Computed properties of Na2CuSi2O6 (P21/c)

Na2CuSi2O6 was built from Na2CuC2O6 (P21/c) by replacing C by Si.

How was it computed?
VASP relaxed the cell in PBE, with PBE PAW potentials (O, Na_pv, Si, Cu), a 520 eV cutoff, Gaussian smearing of 0.02 eV. That geometry also served for local-orbital PBE+U+D3(BJ) (SIESTA; U = 5 eV on Cu 3d).

Computing times, on virtual CPUs of a shared server
Method | k-points | One run
PBE (VASP) | 4×3×4 | not given
PBE+U+D3(BJ) (SIESTA) | 4×3×4 | 2.4 min on 4 CPUs
One run is the wall time to compute the 22-atom cell from scratch, at fixed geometry with those k-points, plus any analysis of its bands, orbitals and charges, which differs between methods.

An atom moved by 0.9 Å as the cell relaxed, so its bonds may not be those that it was built with. The cell's proportions changed by 55% as it relaxed. Bulk Na2CuSi2O6 was computed with parallel spins. At its relaxed geometry under PBE, one antiparallel start ends within 15 meV per magnetic atom, so the true order is left open.

Where are the atoms?
data_Na2CuSi2O6
_symmetry_space_group_name_H-M 'P21/c'
_symmetry_Int_Tables_number 14
_cell_length_a 5.781
_cell_length_b 9.907
_cell_length_c 5.423
_cell_angle_alpha 90
_cell_angle_beta 107.11
_cell_angle_gamma 90
loop_
_atom_site_label
_atom_site_fract_x
_atom_site_fract_y
_atom_site_fract_z
Si1 0.7411 0.2174 0.2335
O1 0.4335 0.7345 0.0642
O2 0.1774 0.5614 0.2668
O3 0.0296 0.8188 0.1589
Na1 0.2254 0.3615 0.0898
Cu1 0 0 0

What is known of its stability?
At 0 K, the machine-learned potential SevenNet-0 finds no imaginary vibration in a supercell of 44 atoms.

What does the calculation predict?
Property | PBE | PBE+U+D3(BJ)
Band gap (eV) | 1.04 | 2.22
Formation energy (eV/atom) | −2.129 | n/a
Spin moment per atom (μB) | 0.09 | 0.09
Volume per atom (Å³) | 13.49 | n/a

In PBE the valence edge is mainly O p and Cu d; the conduction edge is mainly Cu d and O p. In Quantum ESPRESSO, PBE gives a band gap of 0.92 eV.